Triclinic Ta3NbV2N3 from first principles

Ta3NbV2N3 was derived from TaNbN (Cm; itself made from Ta2N by substitution) by replacing 66.7% of the Nb by V in an ordered pattern.

We optimised the atoms and lattice with plane-wave r2SCAN in VASP. For comparison we relaxed it with the machine-learned potential MACE-MPA-0.

Computing times, on virtual CPUs of a shared Intel Xeon server
Method | k-points | One run
r2SCAN (VASP) | 7×7×6 | 4.6 min on 8 CPUs
MS2 (VASP) | 7×7×6 | 7.4 min on 4 CPUs
MACE-MPA-0 | n/a | under 1 s on 1 CPU
One run is the wall time to compute the 9-atom cell from scratch, at fixed geometry with those k-points, plus any analysis of its bands, orbitals and charges, which differs between methods.

The density of states is a broadened average over interpolated bands, and can be 20% or more from the value at the Fermi level itself.

The crystal is triclinic, P1 (No. 1), with a = 4.835 Å, b = 5.170 Å, c = 5.173 Å, α = 119.9°, β = 90.5°, γ = 90.5°. Its sites are N (0.499, 0.326, 0.675), (0.499, 0.666, 0.334), (0.000, 0.005, 0.991); V (0.246, 0.329, 0.995), (0.753, 0.006, 0.671); Nb (0.755, 0.335, 0.331); Ta (0.247, 0.669, 0.665), (0.247, 0.000, 0.338), (0.753, 0.663, 0.001).

Property | Method and value
Formation energy (eV/atom) | r2SCAN gives −1.021, MACE-MPA-0 gives −0.861
Volume per atom (Å³) | r2SCAN gives 12.46, MACE-MPA-0 gives 12.69
Bulk modulus (GPa) | MACE-MPA-0 gives 263
Density of states within 0.4 eV of E_F (states/eV per atom) | r2SCAN gives 0.47

It has no band gap in r2SCAN, and the states at the Fermi level are mainly V d and Ta d.

At 0 K, MACE-MPA-0 finds no imaginary vibration in a supercell of 72 atoms. Its r2SCAN energy of mixing from TaNbN and TaVN in the Cm structure is +15 meV/atom.